Relaxed structures: K6TaNbSe16

Biaxial strain was applied to K6TaNbSe16 in the (001) plane. Positive strain is tensile. Indices refer to the conventional cell of the ordered crystal (C2). On the tetragonal axes of the simpler crystal in which Nb and Ta aren't told apart, (001) is of the type {101}. The atoms and the rest of the lattice relaxed, so that the only stress is the imposed one.

K6TaNbSe16 (C2), -2% biaxial strain in the (001) plane, relaxed in PBE (VASP):
{"group": "C2", "cell": {"a": 13.155, "b": 8.421, "c": 13.721, "beta": 100.01}, "sites": [["K", "4c", 0.1147, 0.0067, 0.3789], ["K", "4c", 0.126, 0.5031, 0.8683], ["K", "4c", 0.2489, 0.4992, 0.2477], ["Nb", "2b", 0, 0.5, 0.5], ["Se", "4c", 0.0309, 0.1402, 0.8336], ["Se", "4c", 0.0328, 0.6415, 0.3342], ["Se", "4c", 0.101, 0.7769, 0.1166], ["Se", "4c", 0.1016, 0.2769, 0.6164], ["Se", "4c", 0.1168, 0.7227, 0.6028], ["Se", "4c", 0.1172, 0.2219, 0.1003], ["Se", "4c", 0.1741, 0.8537, 0.9765], ["Se", "4c", 0.176, 0.358, 0.4783], ["Ta", "2a", 0, 0.9983, 0]]}

K6TaNbSe16 (C2), -1% biaxial strain in the (001) plane, relaxed in PBE (VASP):
{"group": "C2", "cell": {"a": 13.29, "b": 8.507, "c": 13.573, "beta": 100.2}, "sites": [["K", "4c", 0.1208, 0.0032, 0.3758], ["K", "4c", 0.1246, 0.5015, 0.8727], ["K", "4c", 0.2492, 0.4998, 0.2495], ["Nb", "2b", 0, 0.5001, 0.5], ["Se", "4c", 0.0294, 0.1411, 0.8323], ["Se", "4c", 0.0296, 0.6424, 0.3318], ["Se", "4c", 0.1012, 0.779, 0.1172], ["Se", "4c", 0.1016, 0.2791, 0.6166], ["Se", "4c", 0.117, 0.7209, 0.602], ["Se", "4c", 0.1173, 0.2205, 0.1011], ["Se", "4c", 0.1719, 0.8558, 0.9747], ["Se", "4c", 0.173, 0.3572, 0.4754], ["Ta", "2a", 0, 0.9991, 0]]}

K6TaNbSe16 (C2), +1% biaxial strain in the (001) plane, relaxed in PBE (VASP):
{"group": "C2", "cell": {"a": 13.558, "b": 8.679, "c": 13.298, "beta": 100.73}, "sites": [["K", "4c", 0.1272, 0.9982, 0.3749], ["K", "4c", 0.1292, 0.4978, 0.8738], ["K", "4c", 0.249, 0.5004, 0.2501], ["Nb", "2b", 0, 0.5004, 0.5], ["Se", "4c", 0.0252, 0.6435, 0.3283], ["Se", "4c", 0.0254, 0.143, 0.8291], ["Se", "4c", 0.1018, 0.7836, 0.1181], ["Se", "4c", 0.102, 0.2828, 0.6174], ["Se", "4c", 0.1174, 0.7168, 0.6022], ["Se", "4c", 0.1178, 0.2173, 0.1017], ["Se", "4c", 0.1671, 0.8583, 0.9705], ["Se", "4c", 0.168, 0.3579, 0.471], ["Ta", "2a", 0, 0.0004, 0]]}

K6TaNbSe16 (C2), +2% biaxial strain in the (001) plane, relaxed in PBE (VASP):
{"group": "C2", "cell": {"a": 13.692, "b": 8.765, "c": 13.135, "beta": 100.93}, "sites": [["K", "4c", 0.1331, 0.9939, 0.3734], ["K", "4c", 0.1349, 0.4943, 0.873], ["K", "4c", 0.2488, 0.5006, 0.2503], ["Nb", "2b", 0, 0.5005, 0.5], ["Se", "4c", 0.022, 0.6432, 0.3253], ["Se", "4c", 0.0221, 0.1441, 0.8263], ["Se", "4c", 0.1032, 0.2851, 0.6178], ["Se", "4c", 0.1033, 0.7874, 0.1184], ["Se", "4c", 0.1175, 0.7154, 0.6019], ["Se", "4c", 0.118, 0.2171, 0.1012], ["Se", "4c", 0.1634, 0.8598, 0.9661], ["Se", "4c", 0.1646, 0.3579, 0.467], ["Ta", "2a", 0, 0.0019, 0]]}

K6TaNbSe16 (C2), +2% biaxial strain in the (001) plane, other dimensions held, relaxed in PBE (VASP):
{"group": "C2", "cell": {"a": 13.692, "b": 8.765, "c": 13.441, "beta": 100.65}, "sites": [["K", "4c", 0.1271, 0.9987, 0.3747], ["K", "4c", 0.1304, 0.4978, 0.8722], ["K", "4c", 0.2486, 0.4998, 0.2496], ["Nb", "2b", 0, 0.5005, 0.5], ["Se", "4c", 0.0248, 0.1421, 0.8305], ["Se", "4c", 0.0249, 0.643, 0.3298], ["Se", "4c", 0.1007, 0.7856, 0.1172], ["Se", "4c", 0.1007, 0.2848, 0.6166], ["Se", "4c", 0.1162, 0.7149, 0.6011], ["Se", "4c", 0.1167, 0.2151, 0.1003], ["Se", "4c", 0.1658, 0.8588, 0.9712], ["Se", "4c", 0.1669, 0.3589, 0.4721], ["Ta", "2a", 0, 0.0002, 0]]}
